Relaxed structures: TiFeCl6

Sheets with different numbers of (0001) layers were taken from layered TiFeCl6, stacked as in the bulk. Each sheet stands free in vacuum, and its atoms and in-plane lattice relaxed.

TiFeCl6 (R3), spin-polarized, relaxed in rev-vdW-DF2 (VASP):
{"group": "R3", "cell": {"a": 6.036, "c": 17.14}, "sites": [["Cl", "9b", 0.0079, 0.3538, 0.0798], ["Cl", "9b", 0.009, 0.6558, 0.9202], ["Fe", "3a", 0, 0, 0.6664], ["Ti", "3a", 0, 0, 0.3334]]}

A sheet of TiFeCl6 (R3), 1 layer, spin-polarized, relaxed in rev-vdW-DF2 (VASP):
8
Lattice="6.0225 0 0 -3.0112 5.2156 0 0 0 15.7362" pbc="T T F"
Cl 2.113 0.039 6.488
Cl 4.932 1.81 6.488
Cl 1.989 3.367 6.488
Ti 3.011 1.739 7.869
Fe 0 3.477 7.869
Cl 3.91 0.039 9.249
Cl 1.09 1.81 9.249
Cl 4.034 3.367 9.249
